Relaxed structures: In2TeS

In In2TeS, every S atom was replaced by N, O or P. Each began in the structure of In2TeS, and the atoms and the lattice relaxed within its symmetry.

In2TeN (R-3m), unstable to distortion according to a learned potential, relaxed in r2SCAN (VASP):
{"group": "R-3m", "cell": {"a": 3.803, "c": 19.56}, "sites": [["In", "6c", 0, 0, 0.2718], ["N", "3a", 0, 0, 0], ["Te", "3b", 0, 0, 0.5]]}

In2TeN (R-3m), unstable to distortion according to a learned potential, relaxed in PBE (Quantum ESPRESSO):
{"group": "R-3m", "cell": {"a": 3.791, "c": 20.281}, "sites": [["In", "6c", 0, 0, 0.2729], ["N", "3a", 0, 0, 0], ["Te", "3b", 0, 0, 0.5]]}

In2TeO (R-3m), unstable to distortion according to a learned potential, relaxed in PBE (Quantum ESPRESSO):
{"group": "R-3m", "cell": {"a": 3.971, "c": 19.338}, "sites": [["In", "6c", 0, 0, 0.2715], ["O", "3a", 0, 0, 0], ["Te", "3b", 0, 0, 0.5]]}

In2TeP (R-3m), relaxed in PBE (Quantum ESPRESSO):
{"group": "R-3m", "cell": {"a": 4.133, "c": 20.703}, "sites": [["In", "6c", 0, 0, 0.2625], ["P", "3a", 0, 0, 0], ["Te", "3b", 0, 0, 0.5]]}
